Relaxed structures: LaIrAl

Films of LaIrAl with (10-10) faces were cut to different thicknesses. Each has the bulk's composition, and bare surfaces. Indices refer to the conventional cell of the ordered crystal (P-62m). The in-plane lattice was held at the bulk's, and all atoms relaxed.

LaIrAl (P-62m), relaxed in r2SCAN (VASP):
{"group": "P-62m", "cell": {"a": 7.111, "c": 4.299}, "sites": [["Al", "3g", 0, 0.7735, 0.5], ["Ir", "1a", 0, 0, 0], ["Ir", "2d", "1/3", "2/3", 0.5], ["La", "3f", 0, 0.419, 0]]}

The (10-10) surface of LaIrAl (P-62m), 6.1 Å film, relaxed in r2SCAN (VASP):
9
Lattice="7.1104 0 0 0 4.2994 0 0 0 18.1029" pbc="T T F"
La 5.143 0 6.543
Ir 7.008 2.15 7.241
Al 2.699 2.15 7.694
La 0.582 0 9.051
Ir 3.63 0 9.051
Al 5.194 2.15 9.051
Al 2.699 2.15 10.409
Ir 7.008 2.15 10.862
La 5.143 0 11.56

The (10-10) surface of LaIrAl (P-62m), 6.1 Å film, relaxed in PBEsol (VASP):
9
Lattice="7.0277 0 0 0 4.2752 0 0 0 18.1029" pbc="T T F"
La 5.097 0 6.561
Ir 6.937 2.138 7.253
Al 2.64 2.138 7.671
La 0.581 0 9.051
Ir 3.586 0 9.051
Al 5.137 2.138 9.051
Al 2.64 2.138 10.432
Ir 6.937 2.138 10.85
La 5.097 0 11.542

The (10-10) surface of LaIrAl (P-62m), 12.2 Å film, relaxed in r2SCAN (VASP):
18
Lattice="7.1104 0 0 0 4.2994 0 0 0 24.1985" pbc="T T F"
La 5.183 0 6.491
Ir 7.022 2.15 7.23
Al 2.654 2.15 7.735
Al 5.141 2.15 8.946
La 0.556 0 9.013
Ir 3.599 0 8.974
Al 2.717 2.15 10.454
Ir 0.089 2.15 11.103
La 5.038 0 11.54
La 1.482 0 12.659
Ir 3.644 2.15 13.096
Al 6.272 2.15 13.744
Ir 0.043 0 15.225
La 4.111 0 15.185
Al 1.586 2.15 15.252
Al 6.209 2.15 16.463
Ir 3.466 2.15 16.968
La 1.628 0 17.708

The (10-10) surface of LaIrAl (P-62m), 12.2 Å film, relaxed in PBEsol (VASP):
18
Lattice="7.0277 0 0 0 4.2752 0 0 0 24.1985" pbc="T T F"
La 5.123 0 6.564
Ir 6.953 2.138 7.273
Al 2.624 2.138 7.749
La 0.557 0 9.045
Ir 3.557 0 9.021
Al 5.118 2.138 9.027
Al 2.676 2.138 10.491
Ir 0.05 2.138 11.089
La 4.968 0 11.562
La 1.454 0 12.636
Ir 3.564 2.138 13.109
Al 6.19 2.138 13.708
Ir 0.043 0 15.178
La 4.071 0 15.153
Al 1.604 2.138 15.172
Al 6.138 2.138 16.449
Ir 3.439 2.138 16.925
La 1.609 0 17.634

The (10-10) surface of LaIrAl (P-62m), 18.3 Å film, relaxed in r2SCAN (VASP):
27
Lattice="7.1104 0 0 0 4.2994 0 0 0 30.2941" pbc="T T F"
La 5.192 0 6.456
Ir 7.041 2.15 7.198
Al 2.694 2.15 7.712
Ir 3.638 0 8.947
Al 5.179 2.15 8.934
La 0.589 0 8.963
Al 2.758 2.15 10.424
Ir 0.093 2.15 11.009
La 5.05 0 11.54
La 1.456 0 12.583
Ir 3.543 2.15 13.058
Al 6.224 2.15 13.763
La 4.049 0 15.147
Ir 7.043 0 15.147
Al 1.54 2.15 15.147
Al 6.224 2.15 16.531
Ir 3.543 2.15 17.236
La 1.456 0 17.711
La 5.05 0 18.755
Ir 0.093 2.15 19.285
Al 2.758 2.15 19.87
La 0.589 0 21.331
Ir 3.638 0 21.347
Al 5.179 2.15 21.36
Al 2.694 2.15 22.582
Ir 7.041 2.15 23.096
La 5.192 0 23.838

The (10-10) surface of LaIrAl (P-62m), 18.3 Å film, relaxed in PBEsol (VASP):
27
Lattice="7.0277 0 0 0 4.2752 0 0 0 30.2941" pbc="T T F"
La 5.143 0 6.564
Ir 6.972 2.138 7.288
Al 2.646 2.138 7.756
La 0.58 0 9.05
Ir 3.588 0 9.024
Al 5.137 2.138 9.036
Al 2.711 2.138 10.495
Ir 0.061 2.138 11.08
La 4.982 0 11.593
La 1.444 0 12.613
Ir 3.49 2.138 13.106
Al 6.16 2.138 13.747
La 4.026 0 15.147
Ir 6.966 0 15.147
Al 1.57 2.138 15.147
Al 6.16 2.138 16.547
Ir 3.49 2.138 17.188
La 1.444 0 17.681
La 4.982 0 18.702
Ir 0.061 2.138 19.214
Al 2.711 2.138 19.799
La 0.58 0 21.244
Ir 3.588 0 21.27
Al 5.137 2.138 21.258
Al 2.646 2.138 22.538
Ir 6.972 2.138 23.006
La 5.143 0 23.73
